Relaxed structures: KLiMnCl6

In KLiMnCl6, every Li atom was replaced by Na, Cu or Ag. Each began in the structure of KLiMnCl6, and the atoms and the lattice relaxed within its symmetry.

KLiMnCl6 (P312), spin-polarized, relaxed in PBEsol:
{"group": "P312", "cell": {"a": 6.232, "c": 6.853}, "sites": [["Cl", "6l", 0.3814, 0.0291, 0.691], ["K", "1a", 0, 0, 0], ["Li", "1d", "1/3", "2/3", 0.5], ["Mn", "1f", "2/3", "1/3", 0.5]]}

KLiMnCl6 (P312), spin-polarized, relaxed in r2SCAN+rVV10:
{"group": "P312", "cell": {"a": 6.247, "c": 6.731}, "sites": [["Cl", "6l", 0.3803, 0.0271, 0.6965], ["K", "1a", 0, 0, 0], ["Li", "1d", "1/3", "2/3", 0.5], ["Mn", "1f", "2/3", "1/3", 0.5]]}

KLiMnCl6 (P312), spin-polarized, relaxed in HISS:
{"group": "P312", "cell": {"a": 6.321, "c": 6.894}, "sites": [["Cl", "6l", 0.3836, 0.0311, 0.6907], ["K", "1a", 0, 0, 0], ["Li", "1d", "1/3", "2/3", 0.5], ["Mn", "1f", "2/3", "1/3", 0.5]]}

KNaMnCl6 (P312), spin-polarized, relaxed in PBEsol:
{"group": "P312", "cell": {"a": 6.699, "c": 6.453}, "sites": [["Cl", "6l", 0.3965, 0.0553, 0.7039], ["K", "1a", 0, 0, 0], ["Mn", "1f", "2/3", "1/3", 0.5], ["Na", "1d", "1/3", "2/3", 0.5]]}

KNaMnCl6 (P312), spin-polarized, relaxed in r2SCAN+rVV10:
{"group": "P312", "cell": {"a": 6.668, "c": 6.334}, "sites": [["Cl", "6l", 0.3939, 0.051, 0.7098], ["K", "1a", 0, 0, 0], ["Mn", "1f", "2/3", "1/3", 0.5], ["Na", "1d", "1/3", "2/3", 0.5]]}

KNaMnCl6 (P312), spin-polarized, relaxed in HISS:
{"group": "P312", "cell": {"a": 6.749, "c": 6.586}, "sites": [["Cl", "6l", 0.3964, 0.0554, 0.7006], ["K", "1a", 0, 0, 0], ["Mn", "1f", "2/3", "1/3", 0.5], ["Na", "1d", "1/3", "2/3", 0.5]]}

KNaMnCl6 (P312), spin-polarized, relaxed in HSE06:
{"group": "P312", "cell": {"a": 6.776, "c": 6.619}, "sites": [["Cl", "6l", 0.3968, 0.0555, 0.7004], ["K", "1a", 0, 0, 0], ["Mn", "1f", "2/3", "1/3", 0.5], ["Na", "1d", "1/3", "2/3", 0.5]]}

KCuMnCl6 (P312), spin-polarized, unstable to distortion according to a learned potential, relaxed in PBEsol (doubtful):
{"group": "P312", "cell": {"a": 6.233, "c": 6.813}, "sites": [["Cl", "6l", 0.3823, 0.0161, 0.6934], ["Cu", "1d", "1/3", "2/3", 0.5], ["K", "1a", 0, 0, 0], ["Mn", "1f", "2/3", "1/3", 0.5]]}

KCuMnCl6 (P312), spin-polarized, unstable to distortion according to a learned potential, relaxed in r2SCAN+rVV10:
{"group": "P312", "cell": {"a": 6.239, "c": 6.732}, "sites": [["Cl", "6l", 0.3774, 0.0027, 0.7052], ["Cu", "1d", "1/3", "2/3", 0.5], ["K", "1a", 0, 0, 0], ["Mn", "1f", "2/3", "1/3", 0.5]]}

KAgMnCl6 (P312), spin-polarized, relaxed in PBEsol:
{"group": "P312", "cell": {"a": 6.594, "c": 6.502}, "sites": [["Ag", "1d", "1/3", "2/3", 0.5], ["Cl", "6l", 0.3956, 0.0461, 0.7019], ["K", "1a", 0, 0, 0], ["Mn", "1f", "2/3", "1/3", 0.5]]}

KAgMnCl6 (P312), spin-polarized, relaxed in r2SCAN+rVV10:
{"group": "P312", "cell": {"a": 6.653, "c": 6.287}, "sites": [["Ag", "1d", "1/3", "2/3", 0.5], ["Cl", "6l", 0.3954, 0.0465, 0.7117], ["K", "1a", 0, 0, 0], ["Mn", "1f", "2/3", "1/3", 0.5]]}

KAgMnCl6 (P312), spin-polarized, relaxed in HISS:
{"group": "P312", "cell": {"a": 6.739, "c": 6.579}, "sites": [["Ag", "1d", "1/3", "2/3", 0.5], ["Cl", "6l", 0.3973, 0.0534, 0.7009], ["K", "1a", 0, 0, 0], ["Mn", "1f", "2/3", "1/3", 0.5]]}

KAgMnCl6 (P312), spin-polarized, relaxed in HSE06:
{"group": "P312", "cell": {"a": 6.762, "c": 6.609}, "sites": [["Ag", "1d", "1/3", "2/3", 0.5], ["Cl", "6l", 0.398, 0.0528, 0.7007], ["K", "1a", 0, 0, 0], ["Mn", "1f", "2/3", "1/3", 0.5]]}
